Relaxed structures: Cd4SSeTe2

In Cd4SSeTe2, one Cd atom in 16 (next to 3 Se and 1 Te) was replaced by Al, Ga or Ag. All runs used one cell of 32 atoms, in which the atoms and the lattice relaxed.

Cd4SSeTe2 (R3m), relaxed in r2SCAN (VASP):
{"group": "R3m", "cell": {"a": 4.443, "c": 43.57}, "sites": [["Cd", "3a", 0, 0, 0.2575], ["Cd", "3a", 0, 0, 0.501], ["Cd", "3a", 0, 0, 0.7442], ["Cd", "3a", 0, 0, 0.9977], ["S", "3a", 0, 0, 0.3159], ["Se", "3a", 0, 0, 0.0588], ["Te", "3a", 0, 0, 0.5657], ["Te", "3a", 0, 0, 0.8092]]}

Cd4SSeTe2 (R3m), relaxed in PBEsol (Quantum ESPRESSO):
{"group": "R3m", "cell": {"a": 4.395, "c": 43.158}, "sites": [["Cd", "3a", 0, 0, 0.2578], ["Cd", "3a", 0, 0, 0.5011], ["Cd", "3a", 0, 0, 0.744], ["Cd", "3a", 0, 0, 0.9975], ["S", "3a", 0, 0, 0.3161], ["Se", "3a", 0, 0, 0.0587], ["Te", "3a", 0, 0, 0.5657], ["Te", "3a", 0, 0, 0.8091]]}

Al substituting for Cd (next to 3 Se and 1 Te) in Cd4SSeTe2 (R3m), 1 in 16, relaxed in r2SCAN (VASP):
{"group": "R3m", "cell": {"a": 8.88, "c": 43.398}, "sites": [["Al", "3a", 0, 0, 0.7434], ["Cd", "3a", 0, 0, 0.2589], ["Cd", "3a", 0, 0, 0.5022], ["Cd", "3a", 0, 0, 0.9964], ["Cd", "9b", 0.0004, 0.5002, 0.5003], ["Cd", "9b", 0.0038, 0.5019, 0.7441], ["Cd", "9b", 0.1677, 0.3355, 0.5909], ["Cd", "9b", 0.1686, 0.3372, 0.3306], ["S", "3a", 0, 0, 0.318], ["S", "9b", 0.1669, 0.3337, 0.6494], ["Se", "3a", 0, 0, 0.0582], ["Se", "9b", 0.1792, 0.3585, 0.3938], ["Te", "3a", 0, 0, 0.5665], ["Te", "3a", 0, 0, 0.8053], ["Te", "9b", 0.1671, 0.3343, 0.8986], ["Te", "9b", 0.1679, 0.3358, 0.1426]]}

Al substituting for Cd (next to 3 Se and 1 Te) in Cd4SSeTe2 (R3m), 1 in 16, relaxed in PBEsol (Quantum ESPRESSO):
{"group": "R3m", "cell": {"a": 8.788, "c": 43.0}, "sites": [["Al", "3a", 0, 0, 0.7433], ["Cd", "3a", 0, 0, 0.2589], ["Cd", "3a", 0, 0, 0.5024], ["Cd", "3a", 0, 0, 0.9964], ["Cd", "9b", 0.0002, 0.5001, 0.5004], ["Cd", "9b", 0.0035, 0.5018, 0.7441], ["Cd", "9b", 0.1679, 0.3358, 0.5911], ["Cd", "9b", 0.1683, 0.3366, 0.3305], ["S", "3a", 0, 0, 0.3178], ["S", "9b", 0.1669, 0.3337, 0.6495], ["Se", "3a", 0, 0, 0.0581], ["Se", "9b", 0.1773, 0.3546, 0.3936], ["Te", "3a", 0, 0, 0.5666], ["Te", "3a", 0, 0, 0.8056], ["Te", "9b", 0.1672, 0.3343, 0.8986], ["Te", "9b", 0.1681, 0.3361, 0.1425]]}

Ga substituting for Cd (next to 3 Se and 1 Te) in Cd4SSeTe2 (R3m), 1 in 16, relaxed in r2SCAN (VASP):
{"group": "R3m", "cell": {"a": 8.883, "c": 43.472}, "sites": [["Cd", "3a", 0, 0, 0.258], ["Cd", "3a", 0, 0, 0.5016], ["Cd", "3a", 0, 0, 0.9974], ["Cd", "9b", 0.0003, 0.5002, 0.7441], ["Cd", "9b", 0.0011, 0.5006, 0.5006], ["Cd", "9b", 0.1673, 0.3345, 0.5909], ["Cd", "9b", 0.1675, 0.3349, 0.331], ["Ga", "3a", 0, 0, 0.7434], ["S", "3a", 0, 0, 0.3168], ["S", "9b", 0.1668, 0.3336, 0.6494], ["Se", "3a", 0, 0, 0.0587], ["Se", "9b", 0.1733, 0.3466, 0.393], ["Te", "3a", 0, 0, 0.5662], ["Te", "3a", 0, 0, 0.8065], ["Te", "9b", 0.1667, 0.3335, 0.8988], ["Te", "9b", 0.1673, 0.3346, 0.1426]]}

Ga substituting for Cd (next to 3 Se and 1 Te) in Cd4SSeTe2 (R3m), 1 in 16, relaxed in PBEsol (Quantum ESPRESSO):
{"group": "R3m", "cell": {"a": 8.789, "c": 43.008}, "sites": [["Cd", "3a", 0, 0, 0.2584], ["Cd", "3a", 0, 0, 0.5019], ["Cd", "3a", 0, 0, 0.9969], ["Cd", "9b", 0.0007, 0.5003, 0.5006], ["Cd", "9b", 0.0013, 0.5007, 0.744], ["Cd", "9b", 0.1674, 0.3348, 0.5912], ["Cd", "9b", 0.1676, 0.3352, 0.3307], ["Ga", "3a", 0, 0, 0.7434], ["S", "3a", 0, 0, 0.3171], ["S", "9b", 0.1667, 0.3335, 0.6496], ["Se", "3a", 0, 0, 0.0585], ["Se", "9b", 0.1731, 0.3463, 0.3932], ["Te", "3a", 0, 0, 0.5663], ["Te", "3a", 0, 0, 0.8064], ["Te", "9b", 0.1668, 0.3336, 0.8987], ["Te", "9b", 0.1676, 0.3351, 0.1425]]}

Ag substituting for Cd (next to 3 Se and 1 Te) in Cd4SSeTe2 (R3m), 1 in 16, relaxed in r2SCAN (VASP):
{"group": "R3m", "cell": {"a": 8.828, "c": 43.834}, "sites": [["Ag", "3a", 0, 0, 0.2559], ["Cd", "3a", 0, 0, 0.0014], ["Cd", "3a", 0, 0, 0.4992], ["Cd", "3a", 0, 0, 0.7418], ["Cd", "9b", 0.0057, 0.5028, 0.2573], ["Cd", "9b", 0.1669, 0.3339, 0.0749], ["Cd", "9b", 0.1672, 0.3343, 0.3343], ["Cd", "9b", 0.1689, 0.3378, 0.832], ["S", "3a", 0, 0, 0.6844], ["S", "9b", 0.0001, 0.5, 0.684], ["Se", "3a", 0, 0, 0.9408], ["Se", "9b", 0.0038, 0.5019, 0.941], ["Te", "3a", 0, 0, 0.1927], ["Te", "3a", 0, 0, 0.4348], ["Te", "9b", 0.1668, 0.3336, 0.7679], ["Te", "9b", 0.1674, 0.3348, 0.5248]]}

Ag substituting for Cd (next to 3 Se and 1 Te) in Cd4SSeTe2 (R3m), 1 in 16, relaxed in PBEsol (Quantum ESPRESSO):
{"group": "R3m", "cell": {"a": 8.727, "c": 43.408}, "sites": [["Ag", "3a", 0, 0, 0.7436], ["Cd", "3a", 0, 0, 0.2584], ["Cd", "3a", 0, 0, 0.5007], ["Cd", "3a", 0, 0, 0.9986], ["Cd", "9b", 0.0008, 0.5004, 0.2587], ["Cd", "9b", 0.0012, 0.5006, 0.999], ["Cd", "9b", 0.0057, 0.5028, 0.5014], ["Cd", "9b", 0.1695, 0.339, 0.076], ["S", "3a", 0, 0, 0.3158], ["S", "9b", 0.0001, 0.5, 0.3162], ["Se", "3a", 0, 0, 0.0592], ["Se", "9b", 0.1695, 0.3389, 0.3925], ["Te", "3a", 0, 0, 0.565], ["Te", "3a", 0, 0, 0.8066], ["Te", "9b", 0.0005, 0.5002, 0.5653], ["Te", "9b", 0.0021, 0.5011, 0.8084]]}
